Relaxed structures: InAlNSb

Films of InAlNSb with (11-20) faces were cut to different thicknesses. Each has the bulk's composition, and bare surfaces. Indices refer to the conventional cell of the ordered crystal (R3m). The in-plane lattice was held at the bulk's, and all atoms relaxed.

The (11-20) surface of InAlNSb (R3m), 3.8 Å film, relaxed in LDA (GPAW):
8
Lattice="6.8528 -0.0084 0 -2.1353 6.2845 0 0 0 14.9207" pbc="T T F"
Sb -0.879 5.283 5.877
N 3.822 2.3 7.093
In 3.323 0.306 7.155
Al 5.416 3.09 7.274
Al 4.348 6.233 7.646
In 2.255 3.448 7.766
N 2.754 5.442 7.827
Sb 0.189 2.141 9.043

The (11-20) surface of InAlNSb (R3m), 5.8 Å film, relaxed in LDA (GPAW):
12
Lattice="6.8528 -0.0084 0 -2.1353 6.2845 0 0 0 16.8414" pbc="T T F"
Sb -1.2 5.599 5.98
Al 5.363 3.095 6.667
N 3.794 2.255 6.794
In 3.465 0.212 6.884
Sb 0.215 2.248 8.421
In 2.749 3.236 8.421
N 2.636 5.467 8.421
Al 4.465 5.948 8.421
In 3.465 0.212 9.957
N 3.794 2.255 10.047
Al 5.363 3.095 10.174
Sb -1.2 5.599 10.862

The (11-20) surface of InAlNSb (R3m), 7.7 Å film, relaxed in LDA (GPAW):
16
Lattice="6.8528 -0.0084 0 -2.1353 6.2845 0 0 0 18.7621" pbc="T T F"
Sb -1.17 5.551 5.776
Al 5.334 3.15 6.801
N 3.811 2.235 7.049
In 3.32 0.197 7.051
Al 4.413 6.031 8.092
N 2.636 5.507 8.357
In 2.742 3.287 8.527
Sb 0.143 2.285 8.562
In 3.81 0.145 10.235
Sb -0.924 5.427 10.2
N 3.703 2.365 10.405
Al 5.48 2.888 10.67
In 2.252 3.339 11.711
N 2.743 5.378 11.713
Al 6.402 0.007 11.961
Sb -0.103 2.408 12.987
